Relaxed structures: Ca6Ge2O

One point defect at a time was put into Ca6Ge2O: Ca vacancy (site 2 of 3); N interstitial. The perfect cell has 36 atoms. Its lattice was held, and the atoms relaxed.

Ca6Ge2O (P21/c), relaxed in r2SCAN:
{"group": "P2_1/c", "cell": {"a": 6.782, "b": 6.906, "c": 11.776, "beta": 125.11}, "sites": [["Ca", "4e", 0.1739, 0.0142, 0.2443], ["Ca", "4e", 0.2387, 0.7156, 0.0367], ["Ca", "4e", 0.3217, 0.2029, 0.0376], ["Ge", "4e", 0.2603, 0.0419, 0.7502], ["O", "2a", 0, 0, 0]]}

Ca6Ge2O (P21/c), relaxed in PBEsol:
{"group": "P2_1/c", "cell": {"a": 6.728, "b": 6.822, "c": 11.685, "beta": 125.09}, "sites": [["Ca", "4e", 0.1762, 0.0119, 0.2445], ["Ca", "4e", 0.2401, 0.7176, 0.0352], ["Ca", "4e", 0.3186, 0.2059, 0.0365], ["Ge", "4e", 0.2599, 0.0384, 0.7502], ["O", "2a", 0, 0, 0]]}

Ca6Ge2O (P21/c), relaxed in r2SCAN+rVV10:
{"group": "P2_1/c", "cell": {"a": 6.763, "b": 6.845, "c": 11.735, "beta": 125.15}, "sites": [["Ca", "4e", 0.1772, 0.012, 0.2446], ["Ca", "4e", 0.2402, 0.7178, 0.0349], ["Ca", "4e", 0.3178, 0.2062, 0.0359], ["Ge", "4e", 0.2588, 0.0369, 0.7502], ["O", "2a", 0, 0, 0]]}

A neutral Ca vacancy (site 2 of 3) in Ca6Ge2O (P21/c), 36-atom cell, relaxed in r2SCAN:
35
Lattice="6.7823 6.9058 -0.0025 -6.7823 6.9058 0.0025 -6.7696 0 9.6352" pbc="T T T"
O -0.035 13.784 0.016
Ca 1.384 1.908 0.241
Ca -1.955 8.28 0.16
Ca 1.428 8.788 0.269
Ca -4.902 5.424 0.501
Ge 3.266 6.9 2.086
Ge 0.105 3.61 2.331
Ca -0.077 6.591 2.332
Ca -7.276 6.931 2.388
Ge -0.097 10.598 2.422
Ge -3.57 7.291 2.495
Ca -3.24 10.57 2.456
Ca -2.816 2.996 2.627
Ca 1.424 9.107 4.509
Ca -5.284 9.052 4.583
Ca -4.634 5.468 4.712
Ca 2.245 5.644 4.68
O -3.409 3.552 4.776
O -3.377 10.501 4.831
Ca -1.993 8.435 4.936
Ca -1.343 4.684 5.032
Ca -8.196 4.815 5.189
Ca -3.284 2.799 6.941
Ge -3.731 7.195 7.094
Ge -6.7 3.179 7.236
Ca -6.874 7.36 7.249
Ca -3.779 10.41 7.188
Ca 0.474 6.858 7.309
Ge -10.022 6.626 7.407
Ge -6.762 10.37 7.36
Ca -1.907 8.284 9.213
Ca -4.927 5.425 9.287
Ca -8.182 4.909 9.362
Ca -8.191 11.858 9.441
O -6.838 6.899 9.617

A neutral Ca vacancy (site 2 of 3) in Ca6Ge2O (P21/c), 36-atom cell, relaxed in PBEsol:
35
Lattice="6.728 6.8221 -0.002 -6.728 6.8221 0.002 -6.7146 0 9.5635" pbc="T T T"
O -0.033 13.624 0.025
Ca -1.913 8.22 0.116
Ca 1.397 1.863 0.249
Ca 1.436 8.666 0.272
Ca -4.884 5.336 0.473
Ge 3.235 6.82 2.096
Ge 0.143 3.595 2.303
Ca -0.143 6.553 2.319
Ca -7.222 6.837 2.385
Ca -3.194 10.423 2.44
Ge -0.106 10.438 2.386
Ge -3.491 7.162 2.464
Ca -2.774 3.006 2.606
Ca 1.439 8.96 4.447
Ca -5.251 8.919 4.536
Ca 2.16 5.524 4.633
O -3.384 3.508 4.739
Ca -4.631 5.389 4.679
O -3.355 10.349 4.795
Ca -1.962 8.342 4.911
Ca -1.361 4.663 5.034
Ca -8.157 4.799 5.133
Ca -3.293 2.785 6.891
Ge -3.62 7.034 7.07
Ca -3.729 10.268 7.131
Ge -6.645 3.181 7.178
Ca -6.782 7.243 7.178
Ca 0.457 6.798 7.252
Ge -6.684 10.246 7.319
Ge -9.963 6.553 7.35
Ca -1.867 8.215 9.174
Ca -8.138 4.884 9.292
Ca -4.908 5.334 9.27
Ca -8.16 11.75 9.341
O -6.776 6.824 9.536

A neutral Ca vacancy (site 2 of 3) in Ca6Ge2O (P21/c), 36-atom cell, relaxed in r2SCAN+rVV10:
35
Lattice="6.7631 6.845 -0.0032 -6.7631 6.845 0.0032 -6.7516 0 9.5987" pbc="T T T"
O 6.729 6.827 0.019
Ca -1.913 8.255 0.144
Ca 1.413 1.867 0.237
Ca 1.45 8.691 0.268
Ca -4.916 5.347 0.473
Ge 3.258 6.838 2.106
Ge 0.12 3.578 2.309
Ca -0.111 6.559 2.328
Ca -7.251 6.874 2.392
Ca -3.232 10.469 2.448
Ge -0.115 10.464 2.395
Ge -3.514 7.175 2.473
Ca -2.806 3.007 2.615
Ca 1.44 8.998 4.477
Ca -5.278 8.951 4.563
Ca -4.65 5.408 4.705
Ca 2.188 5.56 4.667
O -3.405 3.517 4.758
O -3.376 10.388 4.812
Ca -1.971 8.373 4.911
Ca -1.369 4.672 5.033
Ca -8.199 4.816 5.148
Ca -3.294 2.79 6.92
Ge -3.637 7.067 7.094
Ge -6.681 3.199 7.204
Ca -6.83 7.274 7.21
Ca -3.748 10.299 7.159
Ca 0.447 6.814 7.274
Ge -6.724 10.288 7.34
Ge -10.017 6.581 7.38
Ca -1.872 8.253 9.207
Ca -8.188 4.904 9.333
Ca -4.938 5.345 9.28
Ca -8.212 11.794 9.383
O -6.809 6.845 9.572

A neutral N interstitial in Ca6Ge2O (P21/c), 36-atom cell, spin-polarized, relaxed in r2SCAN:
{"group": "P-1", "cell": {"a": 9.679, "b": 9.679, "c": 11.776, "alpha": 113.77, "beta": 113.77, "gamma": 91.03}, "sites": [["Ca", "2i", 0.009, 0.7237, 0.029], ["Ca", "2i", 0.0171, 0.2465, 0.4631], ["Ca", "2i", 0.0991, 0.578, 0.743], ["Ca", "2i", 0.166, 0.1585, 0.7634], ["Ca", "2i", 0.1925, 0.9906, 0.9685], ["Ca", "2i", 0.2466, 0.9483, 0.4647], ["Ca", "2i", 0.2746, 0.5554, 0.5339], ["Ca", "2i", 0.3097, 0.5123, 0.0387], ["Ca", "2i", 0.3363, 0.3544, 0.2581], ["Ca", "2i", 0.4085, 0.9132, 0.2563], ["Ca", "2i", 0.4779, 0.2729, 0.5314], ["Ca", "2i", 0.4887, 0.7725, 0.9611], ["Ge", "2i", 0.1374, 0.0961, 0.2502], ["Ge", "2i", 0.1423, 0.6151, 0.2499], ["Ge", "2i", 0.3448, 0.8919, 0.7479], ["Ge", "2i", 0.3574, 0.3907, 0.7487], ["N", "1h", 0.5, 0.5, 0.5], ["O", "1f", 0.5, 0, 0.5], ["O", "1g", 0, 0.5, 0.5], ["O", "2i", 0.2517, 0.2523, 0.004]]}

A neutral N interstitial in Ca6Ge2O (P21/c), 36-atom cell, spin-polarized, relaxed in PBEsol (doubtful):
{"group": "P-1", "cell": {"a": 9.582, "b": 9.582, "c": 11.685, "alpha": 113.81, "beta": 113.81, "gamma": 90.8}, "sites": [["Ca", "2i", 0.0063, 0.7266, 0.0274], ["Ca", "2i", 0.0162, 0.2423, 0.464], ["Ca", "2i", 0.0977, 0.5802, 0.7408], ["Ca", "2i", 0.1629, 0.1563, 0.7576], ["Ca", "2i", 0.1968, 0.9924, 0.9695], ["Ca", "2i", 0.2425, 0.9494, 0.4652], ["Ca", "2i", 0.2732, 0.5521, 0.5321], ["Ca", "2i", 0.3044, 0.5099, 0.0356], ["Ca", "2i", 0.3414, 0.3536, 0.2577], ["Ca", "2i", 0.4076, 0.9137, 0.2586], ["Ca", "2i", 0.4801, 0.2724, 0.5313], ["Ca", "2i", 0.4916, 0.7709, 0.9655], ["Ge", "2i", 0.1357, 0.0985, 0.2477], ["Ge", "2i", 0.14, 0.6142, 0.2472], ["Ge", "2i", 0.3517, 0.8902, 0.7505], ["Ge", "2i", 0.3616, 0.3939, 0.7516], ["N", "1h", 0.5, 0.5, 0.5], ["O", "1f", 0.5, 0, 0.5], ["O", "1g", 0, 0.5, 0.5], ["O", "2i", 0.2507, 0.2511, 0.0012]]}

A neutral N interstitial in Ca6Ge2O (P21/c), 36-atom cell, spin-polarized, relaxed in r2SCAN+rVV10:
{"group": "P-1", "cell": {"a": 9.623, "b": 9.623, "c": 11.735, "alpha": 113.87, "beta": 113.87, "gamma": 90.69}, "sites": [["Ca", "2i", 0.0087, 0.7255, 0.0273], ["Ca", "2i", 0.0164, 0.2464, 0.4652], ["Ca", "2i", 0.0997, 0.5812, 0.7434], ["Ca", "2i", 0.1634, 0.1581, 0.763], ["Ca", "2i", 0.1961, 0.991, 0.9703], ["Ca", "2i", 0.2464, 0.9511, 0.4662], ["Ca", "2i", 0.273, 0.5528, 0.532], ["Ca", "2i", 0.3061, 0.5121, 0.037], ["Ca", "2i", 0.3388, 0.3545, 0.2577], ["Ca", "2i", 0.4083, 0.9109, 0.256], ["Ca", "2i", 0.479, 0.2715, 0.5299], ["Ca", "2i", 0.4891, 0.7707, 0.9627], ["Ge", "2i", 0.1358, 0.0989, 0.25], ["Ge", "2i", 0.139, 0.6166, 0.2498], ["Ge", "2i", 0.3473, 0.8905, 0.748], ["Ge", "2i", 0.3591, 0.3881, 0.7488], ["N", "1h", 0.5, 0.5, 0.5], ["O", "1f", 0.5, 0, 0.5], ["O", "1g", 0, 0.5, 0.5], ["O", "2i", 0.2516, 0.2524, 0.0041]]}
